Relaxed structures: HfZrSe2Te2

In HfZrSe2Te2, every Hf atom was replaced by Nb or Sn. Each began in the structure of HfZrSe2Te2, and the atoms and the lattice relaxed within its symmetry.

HfZrSe2Te2 (Cm), relaxed in r2SCAN+D3(BJ) (VASP):
{"group": "Cm", "cell": {"a": 14.609, "b": 3.871, "c": 6.706, "beta": 117.31}, "sites": [["Hf", "2a", 0.4909, 0.5, 0.9914], ["Se", "2a", 0.3769, 0.5, 0.2054], ["Se", "2a", 0.3782, 0, 0.7161], ["Te", "2a", 0.1321, 0.5, 0.2973], ["Te", "2a", 0.1322, 0, 0.8002], ["Zr", "2a", 0.4898, 0, 0.4896]]}

HfZrSe2Te2 (Cm), relaxed in rev-vdW-DF2 (VASP):
{"group": "Cm", "cell": {"a": 14.545, "b": 3.833, "c": 6.652, "beta": 117.18}, "sites": [["Hf", "2a", 0.4906, 0.5, 0.9911], ["Se", "2a", 0.3736, 0.5, 0.2028], ["Se", "2a", 0.3748, 0, 0.7119], ["Te", "2a", 0.1354, 0.5, 0.3008], ["Te", "2a", 0.1356, 0, 0.8037], ["Zr", "2a", 0.49, 0, 0.4898]]}

NbZrSe2Te2 (Cm), relaxed in r2SCAN+D3(BJ) (VASP):
{"group": "Cm", "cell": {"a": 14.521, "b": 3.709, "c": 6.446, "beta": 116.19}, "sites": [["Nb", "2a", 0.0058, 0, 0.0067], ["Se", "2a", 0.1254, 0.5, 0.2816], ["Se", "2a", 0.1283, 0, 0.8042], ["Te", "2a", 0.3639, 0.5, 0.1941], ["Te", "2a", 0.3648, 0, 0.7018], ["Zr", "2a", 0.0118, 0.5, 0.5116]]}

NbZrSe2Te2 (Cm), relaxed in rev-vdW-DF2 (VASP):
{"group": "Cm", "cell": {"a": 14.445, "b": 3.686, "c": 6.402, "beta": 116.17}, "sites": [["Nb", "2a", 0.4938, 0.5, 0.9931], ["Se", "2a", 0.3687, 0.5, 0.1933], ["Se", "2a", 0.3716, 0, 0.715], ["Te", "2a", 0.1381, 0.5, 0.3011], ["Te", "2a", 0.1391, 0, 0.8088], ["Zr", "2a", 0.4887, 0, 0.4887]]}

SnZrSe2Te2 (Cm), relaxed in rev-vdW-DF2 (VASP):
{"group": "Cm", "cell": {"a": 14.759, "b": 3.848, "c": 7.047, "beta": 118.03}, "sites": [["Se", "2a", 0.37, 0.5, 0.1966], ["Se", "2a", 0.3806, 0, 0.7185], ["Sn", "2a", 0.0113, 0, 0.0005], ["Te", "2a", 0.1303, 0, 0.7661], ["Te", "2a", 0.1375, 0.5, 0.3486], ["Zr", "2a", 0.4703, 0, 0.4698]]}
